Relaxed structures: Na2ZnSnS4

In Na2ZnSnS4, a fraction x of the S atoms was replaced by Se. Every composition used one cell of 8 atoms with 4 of these sites, and the atoms and the lattice relaxed.

Na2ZnSnSeS3 (Cm), relaxed in PBEsol:
{"group": "Cm", "cell": {"a": 7.845, "b": 7.73, "c": 7.684, "beta": 119.48}, "sites": [["Na", "4b", 0.0124, 0.2382, 0.5069], ["S", "2a", 0.3529, 0.5, 0.2043], ["S", "4b", 0.3966, 0.2539, 0.7865], ["Se", "2a", 0.3432, 0, 0.2186], ["Sn", "2a", 0.0006, 0.5, 0.9992], ["Zn", "2a", 0.4852, 0.5, 0.991]]}

Na2ZnSnSe2S2 (C2), relaxed in PBEsol:
{"group": "C2", "cell": {"a": 14.374, "b": 5.619, "c": 5.513, "beta": 110.03}, "sites": [["Na", "4c", 0.2487, 0.9749, 0.7739], ["S", "4c", 0.1033, 0.2504, 0.8452], ["Se", "4c", 0.1106, 0.7624, 0.3378], ["Sn", "2b", 0, 0.5009, 0.5], ["Zn", "2a", 0, 0.0236, 0]]}

Na2ZnSnSe3S (Cm), relaxed in r2SCAN:
{"group": "Cm", "cell": {"a": 7.974, "b": 8.092, "c": 7.882, "beta": 119.94}, "sites": [["Na", "4b", 0.0007, 0.2373, 0.4926], ["S", "2a", 0.3539, 0.5, 0.2078], ["Se", "2a", 0.3546, 0, 0.2227], ["Se", "4b", 0.3954, 0.2566, 0.7874], ["Sn", "2a", 0.0036, 0.5, 0.0018], ["Zn", "2a", 0.4956, 0.5, 0.0077]]}

Na2ZnSnSe3S (Cm), relaxed in PBEsol:
{"group": "Cm", "cell": {"a": 7.914, "b": 8.039, "c": 7.893, "beta": 119.8}, "sites": [["Na", "4b", 0.0002, 0.2371, 0.5076], ["S", "2a", 0.144, 0, 0.7921], ["Se", "2a", 0.1461, 0.5, 0.7777], ["Se", "4b", 0.1047, 0.2415, 0.2123], ["Sn", "2a", 0.4962, 0, 0.9987], ["Zn", "2a", 0.0038, 0, 0.9917]]}

Na2ZnSnSe4 (I-42m), relaxed in PBEsol:
{"group": "I-42m", "cell": {"a": 5.705, "c": 13.88}, "sites": [["Na", "4d", 0, 0.5, 0.25], ["Se", "8i", 0.2432, 0.2432, 0.1071], ["Sn", "2b", 0, 0, 0.5], ["Zn", "2a", 0, 0, 0]]}
